Computed properties of Cs3Au2Cl2Br3 (I4/mmm)

Cs3Au2Cl2Br3 was modelled from Cs3Ag2Cl2Br3 (I4/mmm) by replacing Ag by Au.

Method
We optimised the atoms and lattice with plane-wave r2SCAN in our DFT code, keeping the symmetry. For comparison we relaxed it with the hybrid HSE06 (VASP) and PBEsol (our DFT code).

Computing times, on virtual CPUs of a shared AMD EPYC server
Method | k-points | One run
r2SCAN (our DFT code) | 5×5×5 | 72 s on 1 CPU
PBEsol (our DFT code) | 5×5×5 | 34 s on 1 CPU
r2SCAN+D4 (our DFT code) | 5×5×5 | 55 s on 1 CPU
rMS-RPBEl (VASP) | 5×5×5 | not given
DD-r2SCANH (VASP) | 3×3×3 | not given
HSE06 (VASP) | 3×3×3 | not given
One run is the wall time to compute the 10-atom cell from scratch, at fixed geometry with those k-points, plus any analysis of its bands, orbitals and charges, which differs between methods. One run of DD-r2SCANH (VASP) leaves out the run for its permittivity. Semilocal runs correct the energies, forces and stresses of HSE06 (VASP) for a coarse k-mesh, and a single run's time leaves them out.

A machine-learned potential finds that this structure, once disturbed, distorts and gains at least 122 meV per atom. The formation energy's elemental references include the Br2 molecule. The HSE06 k-mesh is coarse, which can put its gap about 0.05 eV off.

Structure
The crystal is tetragonal (I4/mmm). Its primitive cell in POSCAR format:
Cs3Au2Cl2Br3
1.0
0 -5.0915 0
-5.0915 0 0
2.5457 -2.5457 -14.3745
Cl Br Au Cs
2 3 2 3
Direct
0.75 0.75 0.5
0.25 0.25 0.5
0.5 0.5 0
0.1227 0.8773 0.7546
0.8773 0.1227 0.2454
0.2107 0.7893 0.5787
0.7893 0.2107 0.4213
0 0 0
0.349 0.651 0.302
0.651 0.349 0.698

Stability
At 0 K, r2SCAN finds it unstable, with imaginary vibration at the zone centre (down to 42i cm⁻¹).

Properties
Property | Method and value
Band gap (eV) | r2SCAN gives 1.60, HSE06 gives 2.35, PBEsol gives 1.05
Formation energy (eV/atom) | r2SCAN gives −1.296, HSE06 gives −1.191, PBEsol gives −1.129
Volume per atom (Å³) | r2SCAN gives 37.26, HSE06 gives 37.92, PBEsol gives 35.34
Harmonic-mean electron mass (m_e) | r2SCAN gives 0.366, HSE06 gives 0.362, PBEsol gives 0.306

In r2SCAN the gap is nearly direct; the valence edge is mainly Cl p and Au d. The hybrid DD-r2SCANH in the program VASP disagrees on the band gap, giving 3.85 eV. rMS-RPBEl in the program VASP disagrees on the volume per atom, giving 42.39 Å³.